Relaxed structures: Cs2AgBiBr6

In Cs2AgBiBr6, one Bi atom in 4 was replaced by Mg or Sb. All runs used one cell of 40 atoms, in which the atoms and the lattice relaxed.

Mg substituting for Bi in Cs2AgBiBr6 (Fm-3m), 1 in 4, relaxed in r2SCAN (VASP):
{"group": "Pm-3m", "cell": {"a": 11.205}, "sites": [["Ag", "1b", 0.5, 0.5, 0.5], ["Ag", "3d", 0, 0, 0.5], ["Bi", "3c", 0, 0.5, 0.5], ["Br", "6e", 0, 0, 0.2423], ["Br", "6f", 0.2527, 0.5, 0.5], ["Br", "12h", 0, 0.2471, 0.5], ["Cs", "8g", 0.2397, 0.2397, 0.2397], ["Mg", "1a", 0, 0, 0]]}

Mg substituting for Bi in Cs2AgBiBr6 (Fm-3m), 1 in 4, relaxed in PBEsol (VASP):
{"group": "Pm-3m", "cell": {"a": 11.06}, "sites": [["Ag", "1b", 0.5, 0.5, 0.5], ["Ag", "3d", 0, 0, 0.5], ["Bi", "3c", 0, 0.5, 0.5], ["Br", "6e", 0, 0, 0.2438], ["Br", "6f", 0.2544, 0.5, 0.5], ["Br", "12h", 0, 0.2452, 0.5], ["Cs", "8g", 0.2389, 0.2389, 0.2389], ["Mg", "1a", 0, 0, 0]]}

Sb substituting for Bi in Cs2AgBiBr6 (Fm-3m), 1 in 4, relaxed in r2SCAN (VASP):
{"group": "Pm-3m", "cell": {"a": 11.315}, "sites": [["Ag", "1b", 0.5, 0.5, 0.5], ["Ag", "3d", 0, 0, 0.5], ["Bi", "3c", 0, 0.5, 0.5], ["Br", "6e", 0, 0, 0.2481], ["Br", "6f", 0.2519, 0.5, 0.5], ["Br", "12h", 0, 0.2475, 0.5], ["Cs", "8g", 0.249, 0.249, 0.249], ["Sb", "1a", 0, 0, 0]]}

Sb substituting for Bi in Cs2AgBiBr6 (Fm-3m), 1 in 4, relaxed in PBEsol (VASP):
{"group": "Pm-3m", "cell": {"a": 11.166}, "sites": [["Ag", "1b", 0.5, 0.5, 0.5], ["Ag", "3d", 0, 0, 0.5], ["Bi", "3c", 0, 0.5, 0.5], ["Br", "6e", 0, 0, 0.25], ["Br", "6f", 0.2538, 0.5, 0.5], ["Br", "12h", 0, 0.2456, 0.5], ["Cs", "8g", 0.2489, 0.2489, 0.2489], ["Sb", "1a", 0, 0, 0]]}
